GeIn2STe3 (R3m)

GeIn2STe3 was built from GeSb2STe3 (R3m; itself made from GeSb2Te4 by substitution) by replacing Sb by In.

How was it computed?
We optimised the atoms and lattice with plane-wave rev-vdW-DF2 in VASP, keeping the symmetry.

Computing times, on virtual CPUs of a shared server
Method | k-points | One run
rev-vdW-DF2 (VASP) | 9×9×9 | 1.8 min on 6 CPUs
r2SCAN+rVV10 (VASP) | 9×9×9 | 6.7 min on 4 CPUs
One run is the wall time to compute the 7-atom cell from scratch, at fixed geometry with those k-points, plus any analysis of its bands, orbitals and charges, which differs between methods.

The density of states is a broadened average over interpolated bands, and can be 20% or more from the value at the Fermi level itself. The formation energy's elemental references include the S8 molecule.

Where are the atoms?
data_GeIn2STe3
_symmetry_space_group_name_H-M 'R3m'
_symmetry_Int_Tables_number 160
_cell_length_a 4.133
_cell_length_b 4.133
_cell_length_c 39.443
_cell_angle_alpha 90
_cell_angle_beta 90
_cell_angle_gamma 120
loop_
_atom_site_label
_atom_site_fract_x
_atom_site_fract_y
_atom_site_fract_z
S1 0 0 0.2935
Ge1 0 0 0.5767
In1 0 0 0.4253
In2 0 0 0.9917
Te1 0 0 0.8728
Te2 0 0 0.1325
Te3 0 0 0.7075

What does the calculation predict?
Formation energy (eV/atom): rev-vdW-DF2 gives −0.276
Volume per atom (Å³): rev-vdW-DF2 gives 27.79
Density of states at E_F (states/eV per atom): rev-vdW-DF2 gives 0.24

It has no band gap in rev-vdW-DF2.

What is known of its stability?
At 0 K, local-orbital LDA in the program CP2K finds no imaginary vibration at the zone centre.